Computed properties of Rh2PtCuAl4 (C222)

This crystal was built from Ir2PtCuAl4 (C222; itself made from IrCuAl2 by substitution) by replacing Ir by Rh.

The geometry is from r2SCAN (500 eV cutoff) under symmetry constraints. Values from the hybrid HSE06 and PBEsol follow a separate relaxation.

Computing times, on virtual CPUs of a shared AMD EPYC server
Method | k-points | One run
r2SCAN | 9×9×8 | 2.3 min on 1 CPU
PBEsol | 9×9×8 | 89 s on 1 CPU
r2SCAN+SOC | 9×9×8 | 2.9 min on 2 CPUs
HSE06 | 7×7×7 | 2 min on 4 CPUs
HSE12s | 7×7×7 | 1.9 min on 4 CPUs
One run is the wall time to compute the 8-atom cell from scratch, at fixed geometry with those k-points, plus any analysis of its bands, orbitals and charges, which differs between methods.

The resistivity is only the part that phonons cause in a perfect, ordered crystal, by the Boltzmann equation with harmonic phonons and no thermal expansion. In tests, half of 74 compounds measured 1.1 to 2 times r2SCAN's value, or 1.2 to 2.1 times PBEsol's, in part from their defects. A quarter measured more, carbides often several times as much, and a few about a third less than was computed. Spin-orbit coupling is left out, and can matter with Pt: in tests with Ta, W, Re, Ir and Pt, leaving it out put the resistivity 4 to 36% low. The mean over directions is the inverse of the mean conductivity, and is near a polycrystal's value. HSE06 tends to make a metal's bands too wide and its moments too large, so a GGA is often nearer to measurement.

data_Rh2PtCuAl4
_symmetry_space_group_name_H-M 'C222'
_symmetry_Int_Tables_number 21
_cell_length_a 5.158
_cell_length_b 8.163
_cell_length_c 5.186
_cell_angle_alpha 90
_cell_angle_beta 90
_cell_angle_gamma 90
loop_
_atom_site_label
_atom_site_fract_x
_atom_site_fract_y
_atom_site_fract_z
Al1 0 0 0.5
Al2 0 0.5 0.5
Al3 0.25 0.75 0.1723
Cu1 0 0.5 0
Rh1 0.25 0.25 0.3344
Pt1 0 0 0

Property | r2SCAN | HSE06 | PBEsol
Formation energy (eV/atom) | −0.904 | −1.032 | −0.853
Volume per atom (Å³) | 13.65 | 13.62 | 13.57
Resistivity from phonons at 300 K (mean over directions), in μΩ cm | 13.1 | n/a | 13.3
Bulk modulus (GPa) | n/a | 184 | 185

It has no band gap in r2SCAN. It has none in HSE06 or HSE12s either.

At 0 K, r2SCAN finds no imaginary vibration in a supercell of 144 atoms.